Relaxed structures from a DFT study of interstitial As in MoSe2 (P63/mmc)

They can include metastable forms and reference structures, such as a clean host or a free molecule. Learned potentials proposed many of the starting structures, and made any amorphous part.

A periodic cell (AsMo38Se76, charge +3), relaxed in r2SCAN+rVV10:
115
Lattice="-11.5687 -8.5875 0 -13.2214 5.725 0 -6.6107 0 -13.0926" pbc="T T T"
Se -24.805 -4.759 -11.462
Se -21.503 -4.755 -11.458
Se -18.177 -4.762 -11.457
Se -14.851 -4.75 -11.459
Se -26.422 -1.896 -11.457
Se -23.139 -1.906 -11.469
Se -19.833 -1.923 -11.463
Se -16.519 -1.92 -11.465
Se -13.214 -1.891 -11.464
Se -9.923 -1.905 -11.458
Se -21.488 0.933 -11.461
Se -18.178 0.928 -11.461
Se -24.777 0.965 -11.463
Se -14.891 0.958 -11.464
Se -11.596 0.97 -11.459
Se -16.524 3.816 -11.458
Se -16.502 -7.616 -11.416
Se -8.287 0.973 -11.416
Se -19.835 3.792 -11.416
Mo -18.179 -6.656 -9.779
Mo -14.828 -6.648 -9.786
Mo -26.452 -3.805 -9.797
Mo -23.148 -3.805 -9.804
Mo -19.836 -3.826 -9.798
Mo -16.518 -3.823 -9.798
Mo -13.208 -3.8 -9.803
Mo -21.49 -0.966 -9.805
Mo -18.174 -0.97 -9.806
Mo -14.876 -0.951 -9.807
Mo -8.282 -0.961 -9.779
Mo -24.778 -0.948 -9.803
Mo -11.566 -0.938 -9.799
Mo -23.127 1.914 -9.8
Mo -19.832 1.854 -9.79
Mo -16.542 1.908 -9.799
Mo -13.242 1.916 -9.804
Mo -9.966 1.937 -9.787
Mo -18.164 4.763 -9.78
Se -16.506 -7.619 -8.138
Se -21.503 -4.756 -8.132
Se -18.176 -4.76 -8.129
Se -14.85 -4.751 -8.131
Se -11.559 -4.761 -8.142
Se -26.422 -1.894 -8.13
Se -23.136 -1.906 -8.137
Se -19.831 -1.915 -8.144
Se -16.519 -1.911 -8.143
Se -13.219 -1.893 -8.144
Se -9.925 -1.906 -8.13
Se -21.487 0.935 -8.134
Se -18.179 0.928 -8.133
Se -14.886 0.954 -8.143
Se -11.595 0.97 -8.131
Se -8.285 0.97 -8.139
Se -19.834 3.793 -8.14
Se -16.523 3.813 -8.129
Se -13.231 3.825 -8.143
Se -14.878 -6.674 -4.963
Se -11.567 -6.654 -4.953
Se -23.116 -3.831 -4.954
Se -19.806 -3.831 -4.962
Se -13.222 -3.789 -4.96
Se -9.914 -3.796 -4.958
Se -21.476 -0.955 -4.962
Se -8.264 -0.956 -4.955
Se -4.978 -0.967 -4.963
Se -16.55 1.889 -4.961
Se -13.224 1.899 -4.964
Se -9.898 1.895 -4.961
Se -14.895 4.758 -4.954
Se -18.169 -6.687 -4.949
Se -16.515 -3.815 -4.949
Se -18.182 -0.968 -4.949
Se -14.882 -0.95 -4.949
Se -11.569 -0.946 -4.948
Se -19.841 1.9 -4.95
Mo -13.236 -7.624 -3.313
Mo -21.435 -4.798 -3.306
Mo -18.159 -4.777 -3.288
Mo -14.859 -4.769 -3.293
Mo -8.274 -4.775 -3.293
Mo -11.569 -4.716 -3.303
Mo -23.118 -1.901 -3.313
Mo -19.834 -1.923 -3.293
Mo -16.525 -1.91 -3.286
Mo -13.226 -1.891 -3.286
Mo -9.91 -1.896 -3.287
Mo -6.623 -1.913 -3.289
Mo -18.192 0.938 -3.289
Mo -8.253 0.944 -3.289
Mo -4.948 0.944 -3.295
Mo -14.882 0.962 -3.294
Mo -11.564 0.965 -3.294
Mo -16.573 3.786 -3.306
Mo -13.221 3.795 -3.313
Se -11.565 -6.653 -1.676
Se -23.114 -3.834 -1.676
Se -14.898 4.755 -1.677
Se -14.877 -6.677 -1.635
Se -19.804 -3.831 -1.633
Se -16.509 -3.82 -1.628
Se -13.223 -3.789 -1.632
Se -9.912 -3.794 -1.632
Se -6.623 -3.826 -1.63
Se -21.477 -0.956 -1.634
Se -18.186 -0.97 -1.628
Se -8.262 -0.955 -1.623
Se -4.978 -0.965 -1.635
Se -14.882 -0.942 -1.627
Se -11.567 -0.938 -1.629
Se -16.55 1.889 -1.633
Se -13.223 1.901 -1.635
Se -9.897 1.893 -1.634
Se -6.596 1.897 -1.63
As -0.001 0 0

A periodic cell (AsMo38Se76, charge +2, atomic moments summing to 0.8 μB), relaxed in r2SCAN+rVV10:
115
Lattice="-11.5687 -8.5875 0 -13.2214 5.725 0 -6.6107 0 -13.0926" pbc="T T T"
Se -24.804 -4.753 -11.451
Se -21.497 -4.754 -11.452
Se -23.144 -1.901 -11.456
Se -19.832 -1.92 -11.456
Se -16.519 -1.917 -11.452
Se -13.215 -1.895 -11.452
Se -21.49 0.943 -11.455
Se -18.179 0.94 -11.455
Se -14.891 0.964 -11.457
Se -11.587 0.971 -11.456
Se -16.436 -7.573 -11.358
Se -18.162 -4.765 -11.433
Se -14.849 -4.756 -11.418
Se -26.43 -1.885 -11.417
Se -9.914 -1.898 -11.449
Se -24.785 0.965 -11.439
Se -8.246 0.986 -11.397
Se -19.807 3.824 -11.395
Se -16.524 3.837 -11.433
Mo -26.442 -3.805 -9.772
Mo -23.141 -3.805 -9.794
Mo -19.833 -3.822 -9.788
Mo -16.517 -3.808 -9.773
Mo -13.207 -3.79 -9.774
Mo -21.487 -0.959 -9.799
Mo -18.176 -0.96 -9.799
Mo -8.273 -0.952 -9.769
Mo -24.772 -0.945 -9.774
Mo -14.875 -0.944 -9.797
Mo -11.563 -0.934 -9.793
Mo -23.125 1.92 -9.789
Mo -19.832 1.87 -9.785
Mo -16.541 1.915 -9.789
Mo -13.234 1.918 -9.799
Mo -9.953 1.936 -9.783
Mo -18.149 -6.65 -9.744
Mo -14.809 -6.632 -9.706
Mo -18.149 4.793 -9.744
Se -16.496 -7.608 -8.079
Se -21.497 -4.759 -8.126
Se -11.551 -4.754 -8.123
Se -18.177 -4.744 -8.106
Se -14.849 -4.715 -8.085
Se -26.394 -1.905 -8.085
Se -23.122 -1.907 -8.125
Se -19.831 -1.909 -8.138
Se -16.523 -1.892 -8.13
Se -13.216 -1.876 -8.129
Se -9.922 -1.899 -8.122
Se -21.484 0.942 -8.129
Se -18.183 0.938 -8.128
Se -14.882 0.961 -8.138
Se -11.586 0.972 -8.128
Se -8.278 0.974 -8.126
Se -19.832 3.802 -8.127
Se -16.514 3.81 -8.107
Se -13.218 3.818 -8.131
Se -18.183 -6.68 -4.962
Se -14.887 -6.673 -4.985
Se -11.569 -6.665 -4.966
Se -23.123 -3.836 -4.967
Se -19.815 -3.834 -4.964
Se -16.519 -3.824 -4.954
Se -13.218 -3.801 -4.964
Se -9.917 -3.805 -4.963
Se -21.479 -0.964 -4.97
Se -18.185 -0.986 -4.963
Se -14.878 -0.97 -4.963
Se -11.57 -0.954 -4.954
Se -8.278 -0.955 -4.968
Se -5.007 -0.958 -5.007
Se -19.85 1.891 -4.97
Se -16.552 1.852 -5.007
Se -13.224 1.881 -4.986
Se -9.904 1.897 -4.967
Se -14.905 4.745 -5.013
Mo -16.592 3.77 -3.387
Mo -13.252 -7.655 -3.349
Mo -21.448 -4.798 -3.309
Mo -18.166 -4.78 -3.293
Mo -14.86 -4.777 -3.303
Mo -8.276 -4.783 -3.304
Mo -11.569 -4.732 -3.308
Mo -23.127 -1.911 -3.324
Mo -19.838 -1.928 -3.3
Mo -16.526 -1.918 -3.296
Mo -13.225 -1.902 -3.293
Mo -9.914 -1.903 -3.294
Mo -6.629 -1.917 -3.318
Mo -18.194 0.927 -3.318
Mo -14.884 0.946 -3.32
Mo -8.259 0.943 -3.298
Mo -4.959 0.943 -3.321
Mo -11.568 0.96 -3.305
Mo -13.252 3.787 -3.349
Se -14.877 -6.699 -1.659
Se -11.594 -6.686 -1.698
Se -23.155 -3.848 -1.695
Se -6.616 -3.827 -1.654
Se -4.97 -0.977 -1.676
Se -16.552 1.894 -1.675
Se -13.239 1.903 -1.659
Se -14.964 4.71 -1.734
Se -19.814 -3.833 -1.636
Se -16.51 -3.827 -1.636
Se -13.222 -3.803 -1.638
Se -9.911 -3.806 -1.638
Se -21.487 -0.964 -1.644
Se -18.186 -0.967 -1.641
Se -8.256 -0.962 -1.637
Se -14.882 -0.945 -1.64
Se -11.568 -0.943 -1.636
Se -9.904 1.892 -1.641
Se -6.596 1.891 -1.642
As 0 0 0

A periodic cell (AsMo18Se36, charge +1, atomic moments summing to 1.4 μB), relaxed in r2SCAN+rVV10:
55
Lattice="9.916 0 0 4.958 8.5875 0 0 0 13.0926" pbc="T T T"
Se 1.681 0.963 1.746
Se 8.258 0.965 1.746
Se 3.314 3.791 1.744
Se 6.627 3.79 1.747
Se 9.932 3.817 1.739
Se 4.964 6.673 1.74
Se 8.291 6.682 1.745
Se 11.563 6.678 1.742
Se 4.971 0.935 2.134
Mo 9.924 1.887 3.393
Mo 4.966 4.741 3.396
Mo 8.258 4.773 3.394
Mo 11.597 4.773 3.397
Mo 6.628 7.632 3.392
Mo 13.211 7.636 3.395
Mo 3.233 1.947 3.497
Mo 6.698 1.945 3.496
Mo 9.926 7.52 3.5
Se 9.929 3.814 5.031
Se 4.964 6.672 5.027
Se 1.619 0.929 5.09
Se 4.969 0.946 5.118
Se 8.317 0.936 5.091
Se 3.312 3.856 5.094
Se 6.631 3.855 5.092
Se 8.229 6.646 5.093
Se 11.62 6.645 5.096
Se 3.284 1.942 8.006
Se 6.605 1.941 8.009
Se 9.905 1.951 7.998
Se 4.947 4.816 7.994
Se 8.264 4.8 8.003
Se 11.545 4.803 7.997
Se 6.583 7.649 7.998
Se 9.901 7.657 8.014
Se 13.219 7.652 7.998
Mo 1.613 0.967 9.642
Mo 8.282 0.967 9.645
Mo 3.29 3.886 9.638
Mo 6.601 3.883 9.645
Mo 11.581 6.698 9.649
Mo 4.947 0.989 9.652
Mo 9.91 3.852 9.678
Mo 4.947 6.707 9.675
Mo 8.228 6.702 9.653
Se 3.197 1.995 11.241
Se 6.678 1.983 11.247
Se 9.903 1.931 11.328
Se 4.943 4.802 11.333
Se 8.246 4.804 11.331
Se 11.563 4.808 11.333
Se 9.905 7.582 11.266
Se 6.587 7.659 11.335
Se 13.215 7.658 11.335
As 4.914 1.032 12.942

A periodic cell (AsMo18Se36, atomic moments summing to 0.8 μB), relaxed in r2SCAN+rVV10:
55
Lattice="9.916 0 0 4.958 8.5875 0 0 0 13.0926" pbc="T T T"
Se 1.658 0.975 1.688
Se 4.957 0.974 1.692
Se 8.263 0.993 1.712
Se 3.317 3.856 1.715
Se 6.579 3.877 1.734
Se 4.949 6.69 1.699
Se 8.263 6.694 1.695
Se 11.591 6.692 1.701
Se 9.965 3.882 1.756
Mo 3.3 1.926 3.35
Mo 6.6 7.65 3.346
Mo 9.922 7.641 3.346
Mo 6.592 1.944 3.36
Mo 9.934 1.94 3.361
Mo 4.934 4.82 3.417
Mo 8.261 4.798 3.38
Mo 11.603 4.814 3.408
Mo 13.232 7.639 3.376
Se 1.661 0.967 5.007
Se 4.947 0.962 5.005
Se 8.266 0.986 5.003
Se 3.31 3.817 5.05
Se 6.608 3.844 5.035
Se 9.929 3.844 5.031
Se 4.957 6.721 5.04
Se 8.265 6.715 5.011
Se 11.575 6.724 5.035
Se 3.324 1.931 7.994
Se 6.623 1.904 8.014
Se 9.945 1.904 8.011
Se 4.976 4.781 8.037
Se 8.287 4.761 8.044
Se 11.605 4.785 8.04
Se 6.638 7.615 8.007
Se 9.933 7.609 8.009
Se 13.246 7.62 8.032
Mo 1.701 0.93 9.632
Mo 4.947 0.933 9.635
Mo 8.293 0.949 9.664
Mo 3.338 3.821 9.695
Mo 6.618 3.81 9.684
Mo 9.961 3.803 9.687
Mo 4.993 6.686 9.699
Mo 8.278 6.695 9.671
Mo 11.589 6.696 9.698
Se 3.321 1.892 11.331
Se 6.59 1.865 11.288
Se 9.974 1.871 11.313
Se 8.293 4.75 11.341
Se 6.644 7.645 11.347
Se 9.919 7.643 11.344
Se 4.979 4.773 11.357
Se 11.598 4.775 11.352
Se 13.247 7.641 11.35
As 8.263 2.872 13.066

A periodic cell (AsMo18Se36, charge +3), relaxed in HSE06:
55
Lattice="9.916 0 0 4.958 8.5875 0 0 0 13.0926" pbc="T T T"
Se 1.654 0.961 1.724
Se 4.961 0.958 1.697
Se 8.26 0.96 1.722
Se 3.309 3.825 1.697
Se 6.612 3.825 1.686
Se 9.916 3.835 1.697
Se 4.957 6.674 1.718
Se 8.272 6.678 1.696
Se 11.562 6.678 1.698
Mo 3.327 1.923 3.327
Mo 6.587 1.928 3.329
Mo 9.912 1.927 3.341
Mo 4.96 4.745 3.335
Mo 8.254 4.77 3.335
Mo 11.57 4.77 3.335
Mo 6.621 7.625 3.34
Mo 9.913 7.636 3.335
Mo 13.205 7.626 3.344
Se 1.666 0.965 4.961
Se 4.96 0.966 4.974
Se 8.253 0.966 4.965
Se 3.316 3.817 4.978
Se 6.605 3.817 4.981
Se 9.916 3.828 4.973
Se 4.96 6.671 4.968
Se 8.267 6.681 4.974
Se 11.566 6.681 4.977
Se 3.308 1.907 8.11
Se 6.607 1.907 8.112
Se 9.914 1.916 8.118
Se 4.958 4.76 8.113
Se 8.268 4.771 8.106
Se 11.557 4.771 8.108
Se 6.621 7.622 8.12
Se 9.913 7.621 8.113
Se 13.208 7.622 8.126
Mo 1.669 0.961 9.742
Mo 8.253 0.964 9.745
Mo 4.963 6.661 9.745
Mo 4.962 0.952 9.751
Mo 3.304 3.818 9.751
Mo 6.62 3.817 9.751
Mo 9.913 3.841 9.751
Mo 8.286 6.66 9.757
Mo 11.546 6.663 9.759
Se 3.312 1.909 11.388
Se 6.602 1.91 11.391
Se 9.918 1.913 11.369
Se 4.958 4.753 11.39
Se 8.261 4.763 11.4
Se 11.564 4.762 11.39
Se 6.615 7.629 11.364
Se 9.912 7.629 11.389
Se 13.219 7.628 11.36
As 14.868 8.584 13.09

A periodic cell (AsMo18Se36, charge +2, net moment 1 μB), relaxed in HSE06:
55
Lattice="9.916 0 0 4.958 8.5875 0 0 0 13.0926" pbc="T T T"
Se 4.948 0.959 1.73
Se 3.304 3.811 1.729
Se 6.6 3.815 1.712
Se 9.911 3.819 1.727
Se 4.967 6.692 1.74
Se 8.257 6.679 1.723
Se 11.559 6.676 1.72
Se 1.7 0.995 1.792
Se 8.279 0.969 1.753
Mo 3.337 1.929 3.402
Mo 6.591 1.916 3.354
Mo 9.924 1.922 3.388
Mo 4.953 4.753 3.356
Mo 8.244 4.763 3.355
Mo 11.563 4.767 3.359
Mo 6.621 7.639 3.379
Mo 9.907 7.628 3.357
Mo 13.202 7.626 3.365
Se 4.974 0.947 5.011
Se 1.669 0.964 5.02
Se 8.252 0.958 4.994
Se 3.311 3.838 5.015
Se 6.595 3.813 4.996
Se 9.908 3.832 5
Se 4.955 6.674 4.99
Se 8.264 6.671 4.996
Se 11.56 6.676 4.993
Se 3.313 1.911 8.093
Se 6.61 1.917 8.09
Se 9.919 1.913 8.096
Se 11.563 4.749 8.071
Se 4.965 4.755 8.086
Se 8.278 4.775 8.09
Se 6.622 7.629 8.092
Se 9.899 7.64 8.075
Se 13.205 7.623 8.066
Mo 8.252 0.948 9.707
Mo 1.672 0.962 9.722
Mo 4.967 0.959 9.729
Mo 3.31 3.821 9.727
Mo 6.629 3.825 9.731
Mo 9.921 3.834 9.73
Mo 4.949 6.665 9.698
Mo 8.283 6.671 9.732
Mo 11.536 6.658 9.684
Se 9.907 1.895 11.346
Se 6.595 7.619 11.333
Se 13.174 7.593 11.293
Se 3.315 1.912 11.366
Se 6.616 1.909 11.363
Se 4.962 4.769 11.359
Se 8.273 4.772 11.374
Se 11.57 4.776 11.357
Se 9.925 7.629 11.356
As 14.872 8.587 13.09

A periodic cell (AsMo18Se36, charge +1, net moment 2 μB), relaxed in HSE06:
55
Lattice="9.916 0 0 4.958 8.5875 0 0 0 13.0926" pbc="T T T"
Se 4.957 0.963 1.749
Se 3.315 3.805 1.739
Se 6.6 3.807 1.727
Se 9.914 3.813 1.732
Se 4.962 6.694 1.746
Se 8.262 6.676 1.726
Se 11.561 6.674 1.726
Se 1.703 0.996 1.791
Se 8.241 0.987 1.764
Mo 3.335 1.927 3.418
Mo 6.584 1.928 3.403
Mo 9.917 1.916 3.39
Mo 4.961 4.756 3.372
Mo 8.248 4.763 3.36
Mo 11.567 4.761 3.363
Mo 6.625 7.639 3.378
Mo 9.907 7.622 3.364
Mo 13.2 7.636 3.368
Se 4.967 0.933 5.032
Se 1.663 0.96 5.022
Se 8.256 0.957 5.012
Se 3.311 3.841 5.024
Se 6.601 3.829 5.02
Se 9.912 3.828 5.002
Se 4.957 6.683 4.992
Se 8.266 6.669 5
Se 11.56 6.67 4.996
Se 3.313 1.917 8.09
Se 6.608 1.919 8.086
Se 9.917 1.904 8.094
Se 11.562 4.746 8.062
Se 4.962 4.76 8.084
Se 8.272 4.759 8.066
Se 6.617 7.63 8.074
Se 13.21 7.628 8.064
Se 9.907 7.654 8.054
Mo 8.248 0.949 9.708
Mo 1.673 0.952 9.718
Mo 4.966 0.965 9.722
Mo 3.306 3.826 9.723
Mo 6.625 3.825 9.726
Mo 9.912 3.832 9.714
Mo 4.957 6.672 9.696
Mo 8.289 6.66 9.683
Mo 11.538 6.661 9.668
Se 9.912 1.894 11.341
Se 11.558 4.782 11.347
Se 6.633 7.601 11.322
Se 9.916 7.624 11.337
Se 13.17 7.592 11.294
Se 3.313 1.914 11.36
Se 6.611 1.911 11.36
Se 4.96 4.775 11.354
Se 8.273 4.78 11.359
As 4.956 8.586 13.09

A periodic cell (AsMo18Se36, net moment 1 μB), relaxed in HSE06:
55
Lattice="9.916 0 0 4.958 8.5875 0 0 0 13.0926" pbc="T T T"
Se 1.661 0.944 1.496
Se 4.951 0.936 1.518
Se 8.252 0.939 1.497
Se 3.332 3.801 1.498
Se 6.592 3.798 1.497
Se 9.917 3.824 1.487
Se 4.96 6.647 1.503
Se 8.268 6.689 1.484
Se 11.556 6.686 1.483
Mo 3.302 1.899 3.137
Mo 6.596 1.896 3.134
Mo 9.911 1.891 3.112
Mo 4.96 4.746 3.148
Mo 8.225 4.791 3.097
Mo 11.603 4.787 3.095
Mo 6.616 7.606 3.115
Mo 9.909 7.612 3.149
Mo 13.21 7.597 3.113
Se 9.92 3.915 4.632
Se 1.673 0.903 4.723
Se 8.232 0.895 4.715
Se 4.954 0.945 4.783
Se 3.303 3.813 4.78
Se 6.621 3.807 4.78
Se 4.959 6.664 4.77
Se 8.248 6.67 4.775
Se 11.579 6.667 4.774
Se 9.858 2.242 6.644
Se 3.281 1.885 8.362
Se 6.633 1.878 8.367
Se 4.963 4.765 8.36
Se 8.288 4.759 8.368
Se 11.544 4.759 8.369
Se 6.623 7.644 8.363
Se 9.909 7.618 8.373
Se 13.213 7.653 8.364
As 9.922 1.858 8.784
Mo 4.959 0.975 9.99
Mo 3.297 3.805 9.983
Mo 6.635 3.798 9.987
Mo 4.963 6.7 9.986
Mo 8.239 6.656 10.002
Mo 11.595 6.663 9.996
Mo 1.768 0.884 10.101
Mo 8.164 0.893 10.103
Mo 9.919 3.919 10.098
Se 4.963 4.766 11.587
Se 9.914 7.626 11.597
Se 3.362 1.934 11.668
Se 6.555 1.923 11.67
Se 9.921 1.894 11.668
Se 8.216 4.786 11.671
Se 11.621 4.791 11.666
Se 6.613 7.563 11.673
Se 13.217 7.568 11.67

A periodic cell (AsMo18Se36, charge -1), relaxed in HSE06:
55
Lattice="9.916 0 0 4.958 8.5875 0 0 0 13.0926" pbc="T T T"
Se 9.916 3.825 1.447
Se 1.675 0.936 1.474
Se 4.952 0.936 1.516
Se 8.239 0.929 1.474
Se 3.338 3.795 1.486
Se 6.58 3.788 1.484
Se 4.96 6.65 1.505
Se 8.268 6.702 1.468
Se 11.56 6.697 1.47
Mo 3.297 1.895 3.132
Mo 6.606 1.889 3.13
Mo 9.91 1.876 3.065
Mo 4.959 4.741 3.139
Mo 8.218 4.795 3.059
Mo 11.605 4.789 3.062
Mo 6.62 7.615 3.108
Mo 9.91 7.608 3.139
Mo 13.208 7.609 3.108
Se 9.914 3.895 4.556
Se 1.643 0.924 4.724
Se 8.269 0.92 4.72
Se 4.956 0.939 4.776
Se 3.291 3.814 4.768
Se 6.631 3.805 4.767
Se 4.96 6.669 4.758
Se 8.248 6.662 4.759
Se 11.58 6.66 4.761
Se 9.914 2.47 6.688
Se 3.271 1.879 8.372
Se 6.637 1.87 8.372
Se 8.316 4.738 8.404
Se 11.515 4.742 8.408
Se 4.96 4.758 8.364
Se 6.623 7.633 8.378
Se 9.907 7.606 8.389
Se 13.21 7.643 8.376
As 9.919 1.863 8.769
Mo 4.956 0.967 9.996
Mo 3.299 3.802 9.994
Mo 6.629 3.794 9.995
Mo 8.236 6.649 10.024
Mo 4.96 6.686 9.995
Mo 11.594 6.66 10.019
Mo 1.749 0.877 10.11
Mo 8.178 0.885 10.108
Mo 9.918 3.9 10.164
Se 4.962 4.758 11.598
Se 9.911 7.625 11.612
Se 3.357 1.925 11.668
Se 6.555 1.915 11.668
Se 9.917 1.869 11.696
Se 8.194 4.781 11.694
Se 11.638 4.79 11.691
Se 6.604 7.558 11.682
Se 13.225 7.563 11.68

A periodic cell (AsMo18Se36, charge -3), relaxed in HSE06:
55
Lattice="9.916 0 0 4.958 8.5875 0 0 0 13.0926" pbc="T T T"
Se 1.665 0.965 1.792
Se 4.961 0.989 1.782
Se 8.259 0.96 1.787
Se 3.332 3.816 1.791
Se 6.596 3.812 1.794
Se 9.918 3.8 1.768
Se 4.957 6.681 1.781
Se 8.249 6.69 1.767
Se 11.577 6.69 1.77
Mo 9.917 1.906 3.437
Mo 8.261 4.765 3.396
Mo 11.565 4.76 3.393
Mo 6.605 7.636 3.431
Mo 13.216 7.632 3.429
Mo 9.904 7.651 3.388
Mo 3.312 1.919 3.466
Mo 6.595 1.926 3.472
Mo 4.967 4.747 3.481
Se 9.918 3.837 5.037
Se 8.281 6.676 5.025
Se 11.54 6.672 5.024
Se 4.955 0.949 5.07
Se 1.653 0.954 5.07
Se 8.266 0.957 5.062
Se 3.288 3.828 5.069
Se 6.639 3.829 5.073
Se 4.959 6.685 5.064
Se 9.915 1.903 8.022
Se 4.955 4.75 8.049
Se 8.235 4.759 8.013
Se 11.586 4.759 8.017
Se 6.607 7.63 8.024
Se 9.918 7.639 8.016
Se 13.221 7.633 8.016
Se 3.333 1.915 8.062
Se 6.593 1.911 8.061
Mo 9.907 3.841 9.606
Mo 4.956 6.681 9.649
Mo 8.278 6.662 9.614
Mo 11.562 6.669 9.619
Mo 4.969 0.936 9.698
Mo 1.657 0.955 9.657
Mo 8.268 0.951 9.655
Mo 3.308 3.828 9.693
Mo 6.613 3.822 9.691
Se 3.296 1.897 11.316
Se 6.624 1.897 11.319
Se 9.917 1.908 11.302
Se 4.955 4.787 11.318
Se 8.278 4.776 11.293
Se 11.542 4.772 11.296
Se 6.614 7.627 11.299
Se 9.913 7.598 11.304
Se 13.21 7.623 11.295
As 4.956 8.586 13.09

A periodic cell (AsMo18Se36, charge -2, net moment 1 μB), relaxed in HSE06:
55
Lattice="9.916 0 0 4.958 8.5875 0 0 0 13.0926" pbc="T T T"
Se 1.685 0.981 1.806
Se 4.957 0.982 1.78
Se 8.261 0.964 1.783
Se 3.324 3.81 1.783
Se 6.592 3.806 1.782
Se 9.916 3.803 1.764
Se 4.959 6.687 1.778
Se 8.252 6.687 1.761
Se 11.569 6.684 1.764
Mo 9.925 1.909 3.432
Mo 8.255 4.765 3.388
Mo 11.563 4.758 3.392
Mo 6.617 7.646 3.423
Mo 9.902 7.641 3.39
Mo 13.211 7.635 3.414
Mo 3.321 1.923 3.471
Mo 6.594 1.92 3.459
Mo 4.959 4.752 3.455
Se 9.913 3.836 5.033
Se 4.96 6.688 5.046
Se 8.275 6.672 5.025
Se 11.544 6.67 5.021
Se 4.963 0.939 5.068
Se 1.658 0.957 5.071
Se 8.267 0.956 5.053
Se 3.291 3.837 5.066
Se 6.622 3.825 5.06
Se 9.914 1.9 8.04
Se 11.582 4.75 8.02
Se 8.251 4.763 8.026
Se 6.606 7.632 8.033
Se 9.911 7.648 8.018
Se 13.216 7.63 8.015
Se 3.329 1.917 8.065
Se 6.598 1.916 8.061
Se 4.961 4.751 8.053
Mo 9.914 3.836 9.632
Mo 8.28 6.668 9.627
Mo 11.553 6.664 9.614
Mo 4.972 0.946 9.696
Mo 8.256 0.941 9.663
Mo 1.662 0.953 9.672
Mo 3.31 3.83 9.694
Mo 6.619 3.823 9.698
Mo 4.948 6.679 9.654
Se 3.304 1.903 11.322
Se 6.621 1.9 11.325
Se 9.915 1.901 11.308
Se 4.958 4.785 11.322
Se 8.282 4.781 11.304
Se 11.549 4.778 11.303
Se 6.612 7.623 11.303
Se 9.917 7.605 11.306
Se 13.189 7.606 11.28
As -0.001 -0.001 13.09

A periodic cell (AsMo18Se36, net moment 3 μB), relaxed in HSE06:
{"group": "P-1", "cell": {"a": 9.916, "b": 9.916, "c": 13.093, "alpha": 90.0, "beta": 90.0, "gamma": 120.0}, "sites": [["As", "1a", 0, 0, 0], ["Mo", "2i", 0.1109, 0.5561, 0.7416], ["Mo", "2i", 0.1114, 0.8886, 0.7398], ["Mo", "2i", 0.1117, 0.2239, 0.7397], ["Mo", "2i", 0.2233, 0.1115, 0.2604], ["Mo", "2i", 0.2239, 0.4472, 0.2627], ["Mo", "2i", 0.2245, 0.7767, 0.2628], ["Mo", "2i", 0.4444, 0.8892, 0.7416], ["Mo", "2i", 0.4446, 0.5561, 0.7416], ["Mo", "2i", 0.4475, 0.2235, 0.7369], ["Se", "2i", 0.1097, 0.5551, 0.386], ["Se", "2i", 0.1116, 0.2227, 0.385], ["Se", "2i", 0.1117, 0.8892, 0.3849], ["Se", "2i", 0.1136, 0.8872, 0.1372], ["Se", "2i", 0.1137, 0.5572, 0.1354], ["Se", "2i", 0.114, 0.2272, 0.1375], ["Se", "2i", 0.2214, 0.7778, 0.8664], ["Se", "2i", 0.2215, 0.4438, 0.8662], ["Se", "2i", 0.2218, 0.1107, 0.6151], ["Se", "2i", 0.2223, 0.7769, 0.6166], ["Se", "2i", 0.2227, 0.4461, 0.6166], ["Se", "2i", 0.2259, 0.113, 0.8629], ["Se", "2i", 0.4443, 0.8877, 0.1352], ["Se", "2i", 0.4444, 0.2223, 0.1336], ["Se", "2i", 0.4445, 0.5574, 0.1355], ["Se", "2i", 0.4459, 0.8915, 0.3863], ["Se", "2i", 0.446, 0.5549, 0.3862], ["Se", "2i", 0.4463, 0.2232, 0.3835]]}

A periodic cell (AsMo18Se36, charge +3), relaxed in DD-RSH-CAM:
55
Lattice="9.916 0 0 4.958 8.5875 0 0 0 13.0926" pbc="T T T"
Se 1.655 0.962 1.727
Se 4.961 0.959 1.698
Se 8.259 0.961 1.725
Se 3.31 3.825 1.697
Se 6.611 3.825 1.686
Se 9.916 3.836 1.697
Se 4.957 6.673 1.72
Se 8.272 6.678 1.695
Se 11.562 6.678 1.698
Mo 3.327 1.924 3.329
Mo 6.586 1.929 3.331
Mo 9.912 1.927 3.342
Mo 4.96 4.744 3.338
Mo 8.253 4.769 3.335
Mo 11.57 4.77 3.336
Mo 6.621 7.624 3.341
Mo 9.912 7.636 3.336
Mo 13.204 7.626 3.346
Se 1.666 0.966 4.963
Se 4.96 0.966 4.977
Se 8.253 0.966 4.967
Se 3.316 3.817 4.981
Se 6.606 3.817 4.984
Se 9.916 3.828 4.975
Se 4.96 6.671 4.97
Se 8.267 6.681 4.976
Se 11.566 6.681 4.979
Se 3.308 1.907 8.108
Se 6.606 1.907 8.11
Se 9.914 1.916 8.115
Se 4.957 4.76 8.111
Se 8.268 4.77 8.102
Se 11.557 4.77 8.105
Se 6.621 7.622 8.118
Se 9.913 7.622 8.109
Se 13.207 7.622 8.124
Mo 1.669 0.962 9.74
Mo 8.253 0.965 9.744
Mo 9.913 3.842 9.749
Mo 4.963 6.66 9.744
Mo 4.962 0.952 9.75
Mo 3.304 3.819 9.75
Mo 6.62 3.818 9.75
Mo 8.287 6.659 9.755
Mo 11.545 6.663 9.757
Se 3.312 1.909 11.388
Se 6.602 1.91 11.391
Se 9.918 1.914 11.367
Se 4.958 4.752 11.39
Se 8.262 4.762 11.4
Se 11.563 4.762 11.389
Se 6.616 7.628 11.362
Se 9.912 7.629 11.389
Se 13.219 7.627 11.357
As 14.868 8.584 13.09
